Relaxed structures: Ni2AuIn

Films of Ni2AuIn with (100) faces were cut to different thicknesses. Each has the bulk's composition, and bare surfaces. The in-plane lattice was held at the bulk's, and all atoms relaxed.

Ni2AuIn (I-4m2), relaxed in PBEsol:
{"group": "I-4m2", "cell": {"a": 3.815, "c": 7.821}, "sites": [["Au", "2b", 0, 0, 0.5], ["In", "2c", 0, 0.5, 0.25], ["Ni", "2a", 0, 0, 0], ["Ni", "2d", 0, 0.5, 0.75]]}

The (100) surface of Ni2AuIn (I-4m2), 3.8 Å film, spin-polarized, relaxed in r2SCAN:
8
Lattice="3.8364 0 0 0 7.8571 0 0 0 14.9074" pbc="T T F"
In 0 2.945 5.802
Au 1.918 6.876 6.356
Ni 1.918 1.666 7.408
Ni 1.918 4.227 7.407
Ni 0 0.299 7.5
Ni 0 5.594 7.5
Au 0 2.947 8.551
In 1.918 6.874 9.105

The (100) surface of Ni2AuIn (I-4m2), 3.8 Å film, spin-polarized, relaxed in PBEsol:
8
Lattice="3.8149 0 0 0 7.8214 0 0 0 14.9074" pbc="T T F"
In 0 2.932 5.798
Au 1.907 6.844 6.377
Ni 1.907 1.665 7.383
Ni 1.907 4.201 7.382
Ni 0 0.291 7.525
Ni 0 5.576 7.525
Au 0 2.933 8.53
In 1.907 6.843 9.109

The (100) surface of Ni2AuIn (I-4m2), 5.7 Å film, relaxed in r2SCAN:
12
Lattice="3.8364 0 0 0 7.8571 0 0 0 16.8148" pbc="T T F"
In 0 2.024 6.287
Au 1.918 0.007 6.522
Ni 1.918 3.825 6.684
Ni 0 5.955 6.695
Ni 0 0.086 8.407
Ni 1.918 1.932 8.407
Au 0 3.839 8.407
In 1.918 5.879 8.407
Ni 1.918 3.825 10.131
Ni 0 5.955 10.12
Au 1.918 0.007 10.293
In 0 2.024 10.528

The (100) surface of Ni2AuIn (I-4m2), 5.7 Å film, relaxed in PBEsol:
12
Lattice="3.8149 0 0 0 7.8214 0 0 0 16.8148" pbc="T T F"
In 0 2.013 6.306
Au 1.907 0.001 6.529
Ni 1.907 3.836 6.682
Ni 0 5.905 6.687
Ni 0 0.081 8.407
Ni 1.907 1.926 8.407
Au 0 3.822 8.407
In 1.907 5.858 8.407
Ni 1.907 3.836 10.133
Ni 0 5.905 10.128
Au 1.907 0.001 10.285
In 0 2.013 10.509

The (100) surface of Ni2AuIn (I-4m2), 7.6 Å film, relaxed in r2SCAN:
16
Lattice="3.8364 0 0 0 7.8571 0 0 0 18.7222" pbc="T T F"
In 0 2.05 6.288
Au 1.918 7.826 6.478
Ni 1.918 3.895 6.672
Ni 0 5.901 6.693
Ni 0 0.042 8.307
Ni 1.918 1.949 8.307
In 1.918 5.871 8.449
Au 0 3.893 8.452
In 0 1.943 10.273
Au 1.918 7.822 10.27
Ni 1.918 3.97 10.416
Ni 0 5.878 10.416
Ni 1.918 1.973 12.029
Ni 0 7.824 12.05
Au 0 3.898 12.244
In 1.918 5.979 12.434

The (100) surface of Ni2AuIn (I-4m2), 7.6 Å film, relaxed in PBEsol:
16
Lattice="3.8149 0 0 0 7.8214 0 0 0 18.7222" pbc="T T F"
In 0 2.037 6.307
Au 1.907 7.788 6.499
Ni 1.907 3.897 6.679
Ni 0 5.867 6.694
Ni 0 0.033 8.324
Ni 1.907 1.941 8.313
Au 0 3.876 8.452
In 1.907 5.846 8.458
In 0 1.935 10.264
Au 1.907 7.787 10.27
Ni 1.907 3.944 10.398
Ni 0 5.852 10.409
Ni 1.907 1.956 12.028
Ni 0 7.808 12.043
Au 0 3.878 12.223
In 1.907 5.948 12.415
